Relaxed structures: AgCuSb

In AgCuSb, one Sb atom in 8 was replaced by Si, As or Pb. All runs used one cell of 24 atoms, in which the atoms and the lattice relaxed.

AgCuSb (P4/nmm), relaxed in r2SCAN:
{"group": "P4/nmm", "origin": 2, "cell": {"a": 4.222, "c": 6.335}, "sites": [["Ag", "2c", 0.25, 0.25, 0.276], ["Cu", "2a", 0.25, 0.75, 0], ["Sb", "2c", 0.25, 0.25, 0.7254]]}

AgCuSb (P4/nmm), relaxed in PBEsol:
{"group": "P4/nmm", "origin": 2, "cell": {"a": 4.168, "c": 6.286}, "sites": [["Ag", "2c", 0.25, 0.25, 0.2732], ["Cu", "2a", 0.25, 0.75, 0], ["Sb", "2c", 0.25, 0.25, 0.719]]}

Si substituting for Sb in AgCuSb (P4/nmm), 1 in 8, relaxed in r2SCAN:
{"group": "I4mm", "cell": {"a": 8.362, "c": 12.624}, "sites": [["Ag", "2a", 0, 0, 0.1748], ["Ag", "2a", 0, 0, 0.6443], ["Ag", "4b", 0, 0.5, 0.1294], ["Ag", "8c", 0.2407, 0.2407, 0.358], ["Cu", "8d", 0, 0.2358, 0.4973], ["Cu", "8d", 0, 0.2396, 0.9988], ["Sb", "2a", 0, 0, 0.8619], ["Sb", "4b", 0, 0.5, 0.3611], ["Sb", "8c", 0.2481, 0.2481, 0.1354], ["Si", "2a", 0, 0, 0.3805]]}

Si substituting for Sb in AgCuSb (P4/nmm), 1 in 8, relaxed in PBEsol:
{"group": "I4mm", "cell": {"a": 8.264, "c": 12.51}, "sites": [["Ag", "2a", 0, 0, 0.1691], ["Ag", "2a", 0, 0, 0.6419], ["Ag", "4b", 0, 0.5, 0.1283], ["Ag", "8c", 0.2425, 0.2425, 0.3599], ["Cu", "8d", 0, 0.2371, 0.497], ["Cu", "8d", 0, 0.2383, 0.9997], ["Sb", "2a", 0, 0, 0.8585], ["Sb", "4b", 0, 0.5, 0.3581], ["Sb", "8c", 0.2487, 0.2487, 0.1388], ["Si", "2a", 0, 0, 0.376]]}

As substituting for Sb in AgCuSb (P4/nmm), 1 in 8, relaxed in r2SCAN:
{"group": "I4mm", "cell": {"a": 8.396, "c": 12.629}, "sites": [["Ag", "2a", 0, 0, 0.1561], ["Ag", "2a", 0, 0, 0.643], ["Ag", "4b", 0, 0.5, 0.1316], ["Ag", "8c", 0.2484, 0.2484, 0.3602], ["As", "2a", 0, 0, 0.3736], ["Cu", "8d", 0, 0.239, 0.4972], ["Cu", "8d", 0, 0.242, 0.0004], ["Sb", "2a", 0, 0, 0.8621], ["Sb", "4b", 0, 0.5, 0.3618], ["Sb", "8c", 0.2492, 0.2492, 0.1368]]}

As substituting for Sb in AgCuSb (P4/nmm), 1 in 8, relaxed in PBEsol:
{"group": "I4mm", "cell": {"a": 8.292, "c": 12.527}, "sites": [["Ag", "2a", 0, 0, 0.1543], ["Ag", "2a", 0, 0, 0.6408], ["Ag", "4b", 0, 0.5, 0.1302], ["Ag", "8c", 0.2484, 0.2484, 0.3618], ["As", "2a", 0, 0, 0.3706], ["Cu", "8d", 0, 0.2404, 0.4973], ["Cu", "8d", 0, 0.2414, 0.0006], ["Sb", "2a", 0, 0, 0.8587], ["Sb", "4b", 0, 0.5, 0.3583], ["Sb", "8c", 0.2493, 0.2493, 0.1401]]}

Pb substituting for Sb in AgCuSb (P4/nmm), 1 in 8, relaxed in r2SCAN:
{"group": "I4mm", "cell": {"a": 8.476, "c": 12.668}, "sites": [["Ag", "2a", 0, 0, 0.1245], ["Ag", "2a", 0, 0, 0.63], ["Ag", "4b", 0, 0.5, 0.1425], ["Ag", "8c", 0.2489, 0.2489, 0.8641], ["Cu", "8d", 0, 0.2574, 0.0002], ["Cu", "8d", 0, 0.2592, 0.5025], ["Pb", "2a", 0, 0, 0.3538], ["Sb", "2a", 0, 0, 0.8636], ["Sb", "4b", 0, 0.5, 0.363], ["Sb", "8c", 0.2494, 0.2494, 0.1375]]}

Pb substituting for Sb in AgCuSb (P4/nmm), 1 in 8, relaxed in PBEsol:
{"group": "I4mm", "cell": {"a": 8.366, "c": 12.579}, "sites": [["Ag", "2a", 0, 0, 0.1235], ["Ag", "2a", 0, 0, 0.6306], ["Ag", "4b", 0, 0.5, 0.141], ["Ag", "8c", 0.2488, 0.2488, 0.8652], ["Cu", "8d", 0, 0.2575, 0.5022], ["Cu", "8d", 0, 0.2575, 0.0001], ["Pb", "2a", 0, 0, 0.3507], ["Sb", "2a", 0, 0, 0.8603], ["Sb", "4b", 0, 0.5, 0.3602], ["Sb", "8c", 0.2494, 0.2494, 0.1406]]}
